Relaxed structures: Y8C3NS4

One point defect at a time was put into Y8C3NS4: C vacancy; Y interstitial. The perfect cell has 32 atoms. Its lattice was held, and the atoms relaxed.

Y8C3NS4 (R-3m), relaxed in r2SCAN+D3(BJ):
{"group": "R-3m", "cell": {"a": 7.359, "c": 18.855}, "sites": [["C", "9d", 0, 0.5, 0.5], ["N", "3b", 0, 0, 0.5], ["S", "3a", 0, 0, 0], ["S", "9e", 0, 0.5, 0], ["Y", "6c", 0, 0, 0.2382], ["Y", "18h", 0.0009, 0.5005, 0.7629]]}

A neutral C vacancy in Y8C3NS4 (R-3m), 32-atom cell, relaxed in r2SCAN:
{"group": "C2/m", "cell": {"a": 12.799, "b": 7.389, "c": 13.326, "beta": 108.67}, "sites": [["C", "2a", 0, 0, 0], ["C", "4e", 0.25, 0.25, 0], ["C", "4f", 0.25, 0.25, 0.5], ["N", "2b", 0, 0.5, 0], ["N", "2c", 0, 0, 0.5], ["S", "4i", 0.2483, 0.5, 0.7487], ["S", "4i", 0.2497, 0.5, 0.2493], ["S", "8j", 0.0002, 0.2517, 0.7489], ["Y", "4i", 0.1305, 0, 0.8931], ["Y", "4i", 0.1316, 0, 0.3944], ["Y", "4i", 0.1321, 0.5, 0.8952], ["Y", "4i", 0.1365, 0.5, 0.3901], ["Y", "8j", 0.1186, 0.2485, 0.1055], ["Y", "8j", 0.1235, 0.239, 0.609]]}

A neutral C vacancy in Y8C3NS4 (R-3m), 32-atom cell, relaxed in PBEsol:
{"group": "C2/m", "cell": {"a": 12.659, "b": 7.309, "c": 13.168, "beta": 108.69}, "sites": [["C", "2a", 0, 0, 0], ["C", "4e", 0.25, 0.25, 0], ["C", "4f", 0.25, 0.25, 0.5], ["N", "2b", 0, 0.5, 0], ["N", "2c", 0, 0, 0.5], ["S", "4i", 0.2483, 0.5, 0.7487], ["S", "4i", 0.2497, 0.5, 0.2493], ["S", "8j", 0.0002, 0.2517, 0.7489], ["Y", "4i", 0.1303, 0, 0.8924], ["Y", "4i", 0.1311, 0, 0.3934], ["Y", "4i", 0.1317, 0.5, 0.8945], ["Y", "4i", 0.136, 0.5, 0.3896], ["Y", "8j", 0.1187, 0.2489, 0.1062], ["Y", "8j", 0.1234, 0.2394, 0.6095]]}

A neutral C vacancy in Y8C3NS4 (R-3m), 32-atom cell, relaxed in r2SCAN+D3(BJ):
{"group": "C2/m", "cell": {"a": 12.746, "b": 7.359, "c": 13.268, "beta": 108.68}, "sites": [["C", "2d", 0, 0.5, 0.5], ["C", "4e", 0.25, 0.25, 0], ["C", "4f", 0.25, 0.25, 0.5], ["N", "2b", 0, 0.5, 0], ["N", "2c", 0, 0, 0.5], ["S", "4i", 0.2483, 0, 0.2487], ["S", "4i", 0.2497, 0, 0.7494], ["S", "8j", 0.0002, 0.2483, 0.2489], ["Y", "4i", 0.1305, 0.5, 0.3929], ["Y", "4i", 0.1315, 0.5, 0.8942], ["Y", "4i", 0.132, 0, 0.395], ["Y", "4i", 0.1362, 0, 0.8901], ["Y", "8j", 0.1186, 0.2514, 0.6057], ["Y", "8j", 0.1233, 0.2606, 0.109]]}

A neutral Y interstitial in Y8C3NS4 (R-3m), 32-atom cell, relaxed in r2SCAN:
33
Lattice="-7.3894 0 0 3.6947 -6.3994 0 3.6947 -2.1331 12.6245" pbc="T T T"
S -3.695 -6.263 -0.001
S -5.413 -3.279 -0.001
S -1.976 -3.279 -0.001
Y 0 -2.144 1.021
Y -3.695 -4.286 2.009
Y 0 -4.61 2.075
Y -5.237 -0.899 2.089
Y -2.152 -0.899 2.089
C -1.899 -5.304 3.337
C 1.899 -5.304 3.337
N -3.695 -2.197 3.333
C 0 -2.138 3.26
Y 3.695 -6.405 4.61
Y -1.848 -3.199 4.591
Y 1.848 -3.199 4.591
Y 0 -6.381 4.706
S 1.86 -7.47 6.392
S 5.529 -7.47 6.392
S 3.695 -4.265 6.377
S 0 -4.238 6.388
Y -1.828 -5.331 8.122
Y 1.828 -5.331 8.122
Y -3.695 -2.121 8.108
Y 0 -2.13 8.144
C 0 -6.396 9.479
N 3.695 -6.393 9.477
C -1.851 -3.198 9.477
C 1.851 -3.198 9.477
Y 3.695 -4.268 10.617
Y 1.85 -7.473 10.758
Y 5.54 -7.473 10.758
Y 0 -4.253 10.78
S 3.695 -8.528 12.612

A neutral Y interstitial in Y8C3NS4 (R-3m), 32-atom cell, relaxed in PBEsol:
33
Lattice="-7.3086 0 0 3.6543 -6.3294 0 3.6543 -2.1098 12.4737" pbc="T T T"
S 0 -6.327 0
S -3.654 -6.175 0.003
S -5.333 -3.256 0
S -1.976 -3.256 0
Y 0 -2.125 0.965
Y 0 -4.536 2.05
Y -3.654 -4.234 1.991
Y -5.201 -0.901 2.064
Y -2.108 -0.901 2.064
C 0 -2.109 3.204
C -1.865 -5.253 3.301
C 1.865 -5.253 3.301
N -3.654 -2.156 3.297
Y 3.654 -6.336 4.573
Y -1.827 -3.159 4.554
Y 1.827 -3.159 4.554
Y 0 -6.314 4.673
S 1.842 -7.39 6.317
S 5.466 -7.39 6.317
S 0 -4.187 6.312
S 3.654 -4.218 6.299
Y -1.809 -5.275 8.012
Y 1.809 -5.275 8.012
Y -3.654 -2.098 8
Y 0 -2.103 8.034
C 0 -6.326 9.367
N 3.654 -6.324 9.36
C -1.83 -3.163 9.361
C 1.83 -3.163 9.361
Y 3.654 -4.226 10.489
Y 1.835 -7.391 10.632
Y 5.474 -7.391 10.632
Y 0 -4.204 10.653

A neutral Y interstitial in Y8C3NS4 (R-3m), 32-atom cell, relaxed in r2SCAN+D3(BJ):
33
Lattice="-7.3587 0 0 3.6793 -6.3728 0 3.6793 -2.1243 12.5698" pbc="T T T"
S -3.679 -6.233 0
S -5.387 -3.267 0
S -1.972 -3.267 0
Y 0 -2.135 1.016
Y -3.679 -4.267 1.999
Y 0 -4.588 2.062
Y -5.218 -0.896 2.075
Y -2.141 -0.896 2.075
C 0 -2.128 3.248
C -1.89 -5.282 3.322
C 1.89 -5.282 3.322
N -3.679 -2.186 3.32
Y 3.679 -6.379 4.592
Y -1.84 -3.185 4.573
Y 1.84 -3.185 4.573
Y 0 -6.356 4.684
S 3.679 -4.247 6.349
S 1.853 -7.44 6.364
S 5.506 -7.44 6.364
S 0 -4.221 6.36
Y -1.821 -5.309 8.086
Y 1.821 -5.309 8.086
Y -3.679 -2.113 8.072
Y 0 -2.121 8.107
C 0 -6.369 9.438
N 3.679 -6.366 9.436
C -1.843 -3.185 9.436
C 1.843 -3.185 9.436
Y 3.679 -4.25 10.577
Y 1.843 -7.442 10.714
Y 5.516 -7.442 10.714
Y 0 -4.235 10.735
S 3.679 -8.493 12.554
